Relaxed structures: AlGaN2

One point defect at a time was put into AlGaN2: N vacancy; Al vacancy. The perfect cell has 52 atoms. Its lattice was held, and the atoms relaxed.

AlGaN2 (R-3m), relaxed in r2SCAN+D3(BJ)-ATM:
{"group": "R-3m", "cell": {"a": 2.912, "c": 14.282}, "sites": [["Al", "3a", 0, 0, 0], ["Ga", "3b", 0, 0, 0.5], ["N", "6c", 0, 0, 0.2534]]}

A neutral N vacancy in AlGaN2 (R-3m), 52-atom cell, relaxed in r2SCAN:
{"group": "R3", "cell": {"a": 10.53, "c": 14.313}, "sites": [["Al", "3a", 0, 0, 0.0009], ["Al", "9b", 0.026, 0.5873, 0.6662], ["Al", "9b", 0.0505, 0.1775, 0.3333], ["Al", "9b", 0.1025, 0.3585, 0.6665], ["Al", "9b", 0.1892, 0.1356, 0.6635], ["Ga", "3a", 0, 0, 0.5017], ["Ga", "9b", 0.0246, 0.5901, 0.1662], ["Ga", "9b", 0.0496, 0.174, 0.8319], ["Ga", "9b", 0.1008, 0.3574, 0.1663], ["Ga", "9b", 0.1801, 0.1278, 0.1666], ["N", "3a", 0, 0, 0.2543], ["N", "9b", 0.0268, 0.5913, 0.4122], ["N", "9b", 0.0278, 0.5914, 0.9194], ["N", "9b", 0.05, 0.176, 0.5911], ["N", "9b", 0.0508, 0.1792, 0.0803], ["N", "9b", 0.1015, 0.3585, 0.9197], ["N", "9b", 0.1038, 0.3578, 0.4127], ["N", "9b", 0.1801, 0.1276, 0.4143], ["N", "9b", 0.1812, 0.1292, 0.922]]}

A neutral N vacancy in AlGaN2 (R-3m), 52-atom cell, relaxed in PBE:
{"group": "R3", "cell": {"a": 10.635, "c": 14.457}, "sites": [["Al", "3a", 0, 0, 0.001], ["Al", "9b", 0.026, 0.5871, 0.6662], ["Al", "9b", 0.0504, 0.1774, 0.3333], ["Al", "9b", 0.1024, 0.3584, 0.6664], ["Al", "9b", 0.1898, 0.1361, 0.6629], ["Ga", "3a", 0, 0, 0.5018], ["Ga", "9b", 0.0243, 0.5901, 0.166], ["Ga", "9b", 0.0495, 0.1737, 0.8319], ["Ga", "9b", 0.1006, 0.3572, 0.1662], ["Ga", "9b", 0.1801, 0.1276, 0.1667], ["N", "3a", 0, 0, 0.2546], ["N", "9b", 0.0275, 0.5913, 0.4119], ["N", "9b", 0.0281, 0.5918, 0.9198], ["N", "9b", 0.0498, 0.1756, 0.5919], ["N", "9b", 0.0509, 0.1793, 0.0799], ["N", "9b", 0.1012, 0.3586, 0.9202], ["N", "9b", 0.1044, 0.3586, 0.4125], ["N", "9b", 0.1802, 0.1275, 0.4139], ["N", "9b", 0.1812, 0.1292, 0.9225]]}

A neutral N vacancy in AlGaN2 (R-3m), 52-atom cell, relaxed in r2SCAN+D3(BJ)-ATM:
{"group": "R3", "cell": {"a": 10.501, "c": 14.282}, "sites": [["Al", "3a", 0, 0, 0.0009], ["Al", "9b", 0.0259, 0.5873, 0.6662], ["Al", "9b", 0.0505, 0.1775, 0.3333], ["Al", "9b", 0.1025, 0.3587, 0.6665], ["Al", "9b", 0.1889, 0.1353, 0.6638], ["Ga", "3a", 0, 0, 0.5016], ["Ga", "9b", 0.0247, 0.5901, 0.1663], ["Ga", "9b", 0.0496, 0.1739, 0.8318], ["Ga", "9b", 0.1008, 0.3575, 0.1663], ["Ga", "9b", 0.1802, 0.1279, 0.1666], ["N", "3a", 0, 0, 0.2542], ["N", "9b", 0.0267, 0.5913, 0.4122], ["N", "9b", 0.0277, 0.5913, 0.9194], ["N", "9b", 0.05, 0.1761, 0.591], ["N", "9b", 0.0508, 0.1792, 0.0803], ["N", "9b", 0.1015, 0.3585, 0.9197], ["N", "9b", 0.1036, 0.3577, 0.4127], ["N", "9b", 0.1801, 0.1276, 0.4143], ["N", "9b", 0.1812, 0.1291, 0.922]]}

A neutral Al vacancy in AlGaN2 (R-3m), 52-atom cell, relaxed in r2SCAN:
{"group": "R-3", "cell": {"a": 10.53, "c": 14.313}, "sites": [["Al", "18f", 0.0322, 0.5912, 0.6658], ["Al", "18f", 0.0516, 0.1797, 0.3325], ["Ga", "3b", 0, 0, 0.5], ["Ga", "18f", 0.0281, 0.5941, 0.1654], ["Ga", "18f", 0.0494, 0.1745, 0.8386], ["N", "6c", 0, 0, 0.2529], ["N", "18f", 0.0243, 0.5881, 0.4119], ["N", "18f", 0.0258, 0.5892, 0.9209], ["N", "18f", 0.0491, 0.1771, 0.587], ["N", "18f", 0.055, 0.1922, 0.0859]]}

A neutral Al vacancy in AlGaN2 (R-3m), 52-atom cell, relaxed in PBE:
{"group": "R-3", "cell": {"a": 10.635, "c": 14.457}, "sites": [["Al", "18f", 0.0319, 0.5912, 0.6657], ["Al", "18f", 0.0516, 0.1797, 0.3325], ["Ga", "3b", 0, 0, 0.5], ["Ga", "18f", 0.0281, 0.5942, 0.1654], ["Ga", "18f", 0.0494, 0.1744, 0.8387], ["N", "6c", 0, 0, 0.2533], ["N", "18f", 0.0243, 0.5878, 0.4114], ["N", "18f", 0.0259, 0.5893, 0.9215], ["N", "18f", 0.0485, 0.1769, 0.5874], ["N", "18f", 0.0553, 0.1928, 0.0858]]}

A neutral Al vacancy in AlGaN2 (R-3m), 52-atom cell, relaxed in r2SCAN+D3(BJ)-ATM:
{"group": "R-3", "cell": {"a": 10.501, "c": 14.282}, "sites": [["Al", "18f", 0.0322, 0.5912, 0.6658], ["Al", "18f", 0.0516, 0.1797, 0.3325], ["Ga", "3b", 0, 0, 0.5], ["Ga", "18f", 0.0281, 0.594, 0.1654], ["Ga", "18f", 0.0495, 0.1745, 0.8385], ["N", "6c", 0, 0, 0.253], ["N", "18f", 0.0244, 0.5881, 0.412], ["N", "18f", 0.0258, 0.5892, 0.9209], ["N", "18f", 0.0492, 0.1772, 0.587], ["N", "18f", 0.055, 0.192, 0.0857]]}
